Relaxed structures: InSe

In InSe, one In atom in 16 was replaced by Na, Zr or Ta. All runs used one cell of 32 atoms, in which the atoms and the lattice relaxed.

InSe (P63/mmc), relaxed in vdW-DF3-opt1 (Quantum ESPRESSO):
{"group": "P6_3/mmc", "cell": {"a": 4.017, "c": 16.875}, "sites": [["In", "4f", "1/3", "2/3", 0.6677], ["Se", "4f", "1/3", "2/3", 0.0913]]}

Na substituting for In in InSe (P63/mmc), 1 in 16, relaxed in r2SCAN+D3(BJ) (our DFT code):
{"group": "P3m1", "cell": {"a": 8.123, "c": 16.73}, "sites": [["In", "1a", 0, 0, 0.4269], ["In", "1c", "2/3", "1/3", 0.6667], ["In", "1c", "2/3", "1/3", 0.8329], ["In", "3d", 0.0091, 0.5046, 0.1511], ["In", "3d", 0.1665, 0.3329, 0.8329], ["In", "3d", 0.1726, 0.3452, 0.666], ["In", "3d", 0.5097, 0.0193, 0.3188], ["Na", "1a", 0, 0, 0.1989], ["Se", "1a", 0, 0, 0.5946], ["Se", "1a", 0, 0, 0.9054], ["Se", "1c", "2/3", "1/3", 0.0858], ["Se", "1c", "2/3", "1/3", 0.4069], ["Se", "3d", 0.0007, 0.5004, 0.9055], ["Se", "3d", 0.1572, 0.3144, 0.0953], ["Se", "3d", 0.1788, 0.3575, 0.4014], ["Se", "3d", 0.5011, 0.0021, 0.5895]]}

Na substituting for In in InSe (P63/mmc), 1 in 16, relaxed in rVV10 (our DFT code):
{"group": "P3m1", "cell": {"a": 8.306, "c": 16.756}, "sites": [["In", "1a", 0, 0, 0.4251], ["In", "1c", "2/3", "1/3", 0.6653], ["In", "1c", "2/3", "1/3", 0.8343], ["In", "3d", 0.0086, 0.5043, 0.1486], ["In", "3d", 0.1667, 0.3334, 0.8356], ["In", "3d", 0.1728, 0.3457, 0.6658], ["In", "3d", 0.5092, 0.0183, 0.319], ["Na", "1a", 0, 0, 0.1964], ["Se", "1a", 0, 0, 0.5951], ["Se", "1a", 0, 0, 0.9089], ["Se", "1c", "2/3", "1/3", 0.0819], ["Se", "1c", "2/3", "1/3", 0.4083], ["Se", "3d", 0.1567, 0.3134, 0.0926], ["Se", "3d", 0.1804, 0.3608, 0.4037], ["Se", "3d", 0.5002, 0.0005, 0.9089], ["Se", "3d", 0.5008, 0.0017, 0.5874]]}

Na substituting for In in InSe (P63/mmc), 1 in 16, relaxed in vdW-DF3-opt1 (Quantum ESPRESSO):
{"group": "P3m1", "cell": {"a": 8.134, "c": 16.564}, "sites": [["In", "1a", 0, 0, 0.4261], ["In", "1c", "2/3", "1/3", 0.6662], ["In", "1c", "2/3", "1/3", 0.834], ["In", "3d", 0.0084, 0.5042, 0.149], ["In", "3d", 0.1671, 0.3341, 0.8346], ["In", "3d", 0.1732, 0.3464, 0.6662], ["In", "3d", 0.5096, 0.0191, 0.3181], ["Na", "1a", 0, 0, 0.201], ["Se", "1a", 0, 0, 0.5951], ["Se", "1a", 0, 0, 0.9081], ["Se", "1c", "2/3", "1/3", 0.0813], ["Se", "1c", "2/3", "1/3", 0.4083], ["Se", "3d", 0.1558, 0.3116, 0.0928], ["Se", "3d", 0.1812, 0.3623, 0.403], ["Se", "3d", 0.5002, 0.0003, 0.9091], ["Se", "3d", 0.5011, 0.0022, 0.5872]]}

Na substituting for In in InSe (P63/mmc), 1 in 16, relaxed in r2SCAN+rVV10 (our DFT code):
{"group": "P3m1", "cell": {"a": 8.114, "c": 16.717}, "sites": [["In", "1a", 0, 0, 0.4271], ["In", "1c", "2/3", "1/3", 0.6667], ["In", "1c", "2/3", "1/3", 0.8331], ["In", "3d", 0.009, 0.5045, 0.1509], ["In", "3d", 0.1666, 0.3331, 0.833], ["In", "3d", 0.1728, 0.3456, 0.666], ["In", "3d", 0.5098, 0.0196, 0.3186], ["Na", "1a", 0, 0, 0.1999], ["Se", "1a", 0, 0, 0.5947], ["Se", "1a", 0, 0, 0.9057], ["Se", "1c", "2/3", "1/3", 0.0851], ["Se", "1c", "2/3", "1/3", 0.4073], ["Se", "3d", 0.0007, 0.5004, 0.906], ["Se", "3d", 0.1568, 0.3136, 0.095], ["Se", "3d", 0.1791, 0.3581, 0.4017], ["Se", "3d", 0.5011, 0.0022, 0.589]]}

Na substituting for In in InSe (P63/mmc), 1 in 16, relaxed in HSE06+D3(BJ) (our DFT code):
{"group": "P3m1", "cell": {"a": 8.034, "c": 16.327}, "sites": [["In", "1a", 0, 0, 0.4275], ["In", "1c", "2/3", "1/3", 0.6657], ["In", "1c", "2/3", "1/3", 0.8348], ["In", "3d", 0.0081, 0.504, 0.1482], ["In", "3d", 0.1666, 0.3332, 0.8353], ["In", "3d", 0.174, 0.348, 0.6658], ["In", "3d", 0.5108, 0.0216, 0.3185], ["Na", "1a", 0, 0, 0.2015], ["Se", "1a", 0, 0, 0.5952], ["Se", "1a", 0, 0, 0.9093], ["Se", "1c", "2/3", "1/3", 0.0805], ["Se", "1c", "2/3", "1/3", 0.4106], ["Se", "3d", 0.0003, 0.5002, 0.9095], ["Se", "3d", 0.1552, 0.3104, 0.0925], ["Se", "3d", 0.1798, 0.3596, 0.4023], ["Se", "3d", 0.5012, 0.0023, 0.5861]]}

Zr substituting for In in InSe (P63/mmc), 1 in 16, spin-polarized, relaxed in r2SCAN+D3(BJ) (our DFT code):
{"group": "P3m1", "cell": {"a": 8.1, "c": 16.679}, "sites": [["In", "1a", 0, 0, 0.3023], ["In", "1c", "2/3", "1/3", 0.667], ["In", "1c", "2/3", "1/3", 0.8334], ["In", "3d", 0.0016, 0.5008, 0.3405], ["In", "3d", 0.1654, 0.3307, 0.6704], ["In", "3d", 0.1661, 0.3323, 0.838], ["In", "3d", 0.5047, 0.0094, 0.1739], ["Se", "1a", 0, 0, 0.5945], ["Se", "1a", 0, 0, 0.9175], ["Se", "1c", "2/3", "1/3", 0.0921], ["Se", "1c", "2/3", "1/3", 0.4131], ["Se", "3d", 0.0028, 0.5014, 0.5955], ["Se", "3d", 0.1568, 0.3135, 0.4021], ["Se", "3d", 0.1786, 0.3572, 0.0896], ["Se", "3d", 0.5015, 0.003, 0.9104], ["Zr", "1a", 0, 0, 0.1192]]}

Zr substituting for In in InSe (P63/mmc), 1 in 16, spin-polarized, relaxed in rVV10 (our DFT code) (doubtful: this method may have relaxed the cell to another structure than the given one):
{"group": "P3m1", "cell": {"a": 8.291, "c": 16.594}, "sites": [["In", "1a", 0, 0, 0.2938], ["In", "1c", "2/3", "1/3", 0.6649], ["In", "1c", "2/3", "1/3", 0.8351], ["In", "3d", 0.0026, 0.5013, 0.3459], ["In", "3d", 0.1649, 0.3298, 0.6679], ["In", "3d", 0.1678, 0.3357, 0.84], ["In", "3d", 0.5074, 0.0149, 0.1749], ["Se", "1a", 0, 0, 0.5897], ["Se", "1a", 0, 0, 0.922], ["Se", "1c", "2/3", "1/3", 0.0878], ["Se", "1c", "2/3", "1/3", 0.4191], ["Se", "3d", 0.0025, 0.5012, 0.5917], ["Se", "3d", 0.1533, 0.3066, 0.4041], ["Se", "3d", 0.1788, 0.3577, 0.0894], ["Se", "3d", 0.5022, 0.0044, 0.9148], ["Zr", "1a", 0, 0, 0.1016]]}

Zr substituting for In in InSe (P63/mmc), 1 in 16, spin-polarized, relaxed in r2SCAN+rVV10 (our DFT code):
{"group": "P3m1", "cell": {"a": 8.093, "c": 16.648}, "sites": [["In", "1a", 0, 0, 0.3016], ["In", "1c", "2/3", "1/3", 0.6667], ["In", "1c", "2/3", "1/3", 0.8333], ["In", "3d", 0.0015, 0.5007, 0.3409], ["In", "3d", 0.1653, 0.3307, 0.6703], ["In", "3d", 0.1662, 0.3324, 0.8382], ["In", "3d", 0.5049, 0.0097, 0.174], ["Se", "1a", 0, 0, 0.594], ["Se", "1a", 0, 0, 0.9184], ["Se", "1c", "2/3", "1/3", 0.0916], ["Se", "1c", "2/3", "1/3", 0.4139], ["Se", "3d", 0.003, 0.5015, 0.5949], ["Se", "3d", 0.1564, 0.3127, 0.4025], ["Se", "3d", 0.1791, 0.3581, 0.0892], ["Se", "3d", 0.5016, 0.0033, 0.9109], ["Zr", "1a", 0, 0, 0.1176]]}

Ta substituting for In in InSe (P63/mmc), 1 in 16, spin-polarized, relaxed in r2SCAN+D3(BJ) (our DFT code):
{"group": "P3m1", "cell": {"a": 8.034, "c": 16.949}, "sites": [["In", "1a", 0, 0, 0.3103], ["In", "1c", "2/3", "1/3", 0.6678], ["In", "1c", "2/3", "1/3", 0.8322], ["In", "3d", 0.0043, 0.5021, 0.3384], ["In", "3d", 0.1668, 0.3337, 0.6685], ["In", "3d", 0.1673, 0.3346, 0.8327], ["In", "3d", 0.5019, 0.0039, 0.1745], ["Se", "1a", 0, 0, 0.5945], ["Se", "1a", 0, 0, 0.9069], ["Se", "1c", "2/3", "1/3", 0.0963], ["Se", "1c", "2/3", "1/3", 0.4092], ["Se", "3d", 0.0005, 0.5002, 0.5936], ["Se", "3d", 0.159, 0.318, 0.4048], ["Se", "3d", 0.169, 0.338, 0.0932], ["Se", "3d", 0.5004, 0.0008, 0.9076], ["Ta", "1a", 0, 0, 0.1427]]}

Ta substituting for In in InSe (P63/mmc), 1 in 16, spin-polarized, relaxed in rVV10 (our DFT code) (doubtful):
{"group": "P3m1", "cell": {"a": 8.234, "c": 16.827}, "sites": [["In", "1a", 0, 0, 0.3067], ["In", "1c", "2/3", "1/3", 0.6657], ["In", "1c", "2/3", "1/3", 0.8344], ["In", "3d", 0.0013, 0.5006, 0.3434], ["In", "3d", 0.1667, 0.3334, 0.6664], ["In", "3d", 0.1675, 0.335, 0.8349], ["In", "3d", 0.5051, 0.0102, 0.1742], ["Se", "1a", 0, 0, 0.5907], ["Se", "1a", 0, 0, 0.911], ["Se", "1c", "2/3", "1/3", 0.0901], ["Se", "1c", "2/3", "1/3", 0.418], ["Se", "3d", 0.0005, 0.5002, 0.5899], ["Se", "3d", 0.1559, 0.3118, 0.4065], ["Se", "3d", 0.1648, 0.3296, 0.0895], ["Se", "3d", 0.5006, 0.0011, 0.9117], ["Ta", "1a", 0, 0, 0.1339]]}

Ta substituting for In in InSe (P63/mmc), 1 in 16, spin-polarized, relaxed in r2SCAN+rVV10 (our DFT code):
{"group": "P3m1", "cell": {"a": 8.027, "c": 16.928}, "sites": [["In", "1a", 0, 0, 0.3099], ["In", "1c", "2/3", "1/3", 0.6676], ["In", "1c", "2/3", "1/3", 0.8321], ["In", "3d", 0.0044, 0.5022, 0.3388], ["In", "3d", 0.1668, 0.3337, 0.6683], ["In", "3d", 0.1674, 0.3347, 0.8327], ["In", "3d", 0.5019, 0.0038, 0.1748], ["Se", "1a", 0, 0, 0.594], ["Se", "1a", 0, 0, 0.9073], ["Se", "1c", "2/3", "1/3", 0.0961], ["Se", "1c", "2/3", "1/3", 0.4099], ["Se", "3d", 0.0005, 0.5003, 0.593], ["Se", "3d", 0.1587, 0.3173, 0.4053], ["Se", "3d", 0.1693, 0.3386, 0.0928], ["Se", "3d", 0.5004, 0.0009, 0.908], ["Ta", "1a", 0, 0, 0.142]]}

Ta substituting for In in InSe (P63/mmc), 1 in 16, spin-polarized, relaxed in HSE06+D3(BJ) (our DFT code):
{"group": "P3m1", "cell": {"a": 7.959, "c": 16.332}, "sites": [["In", "1a", 0, 0, 0.3046], ["In", "1c", "2/3", "1/3", 0.6652], ["In", "1c", "2/3", "1/3", 0.8339], ["In", "3d", 0.0035, 0.5018, 0.3412], ["In", "3d", 0.1658, 0.3316, 0.6681], ["In", "3d", 0.1666, 0.3332, 0.8374], ["In", "3d", 0.5025, 0.0051, 0.173], ["Se", "1a", 0, 0, 0.5902], ["Se", "1a", 0, 0, 0.9169], ["Se", "1c", "2/3", "1/3", 0.0911], ["Se", "1c", "2/3", "1/3", 0.415], ["Se", "3d", 0.0028, 0.5014, 0.5905], ["Se", "3d", 0.1564, 0.3127, 0.4069], ["Se", "3d", 0.1735, 0.3471, 0.0873], ["Se", "3d", 0.5013, 0.0026, 0.9132], ["Ta", "1a", 0, 0, 0.1305]]}
